Crystal record: La2Au4AgAl (R-3m)

This crystal was derived from La2Au4AgGa (R-3m; itself made from LaAu2Hg by substitution) by replacing Ga by Al.

PBE: plane-wave DFT (VASP), gave the structure
MACE-MPA-0: machine-learned potential, relaxed for itself

Computing times, on virtual CPUs of a shared server
Method | k-points | One run
PBE (VASP) | 8×8×8 | 3.9 min on 2 CPUs
MACE-MPA-0 | n/a | under 1 s on 1 CPU
One run is the wall time to compute the 8-atom cell from scratch, at fixed geometry with those k-points, plus any analysis of its bands, orbitals and charges, which differs between methods.

A machine-learned potential finds that this structure, once disturbed, distorts and gains at least 41 meV per atom. The density of states is a broadened average over interpolated bands, and can be 20% or more from the value at the Fermi level itself.

data_La2Au4AgAl
_symmetry_space_group_name_H-M 'R-3m'
_symmetry_Int_Tables_number 166
_cell_length_a 5.159
_cell_length_b 5.159
_cell_length_c 23.639
_cell_angle_alpha 90
_cell_angle_beta 90
_cell_angle_gamma 120
loop_
_atom_site_label
_atom_site_fract_x
_atom_site_fract_y
_atom_site_fract_z
Al1 0 0 0.5
Ag1 0 0 0
La1 0 0 0.2537
Au1 0 0 0.3887
Au2 0 0 0.125

At 0 K, MACE-MPA-0 finds a vibration that is very soft or unstable.

Method | Formation energy (eV/atom) | Volume per atom (Å³) | Density of states at E_F (states/eV per atom)
PBE | −0.632 | 22.70 | 0.50
MACE-MPA-0 | −0.637 | 22.87 | n/a

It has no band gap in PBE.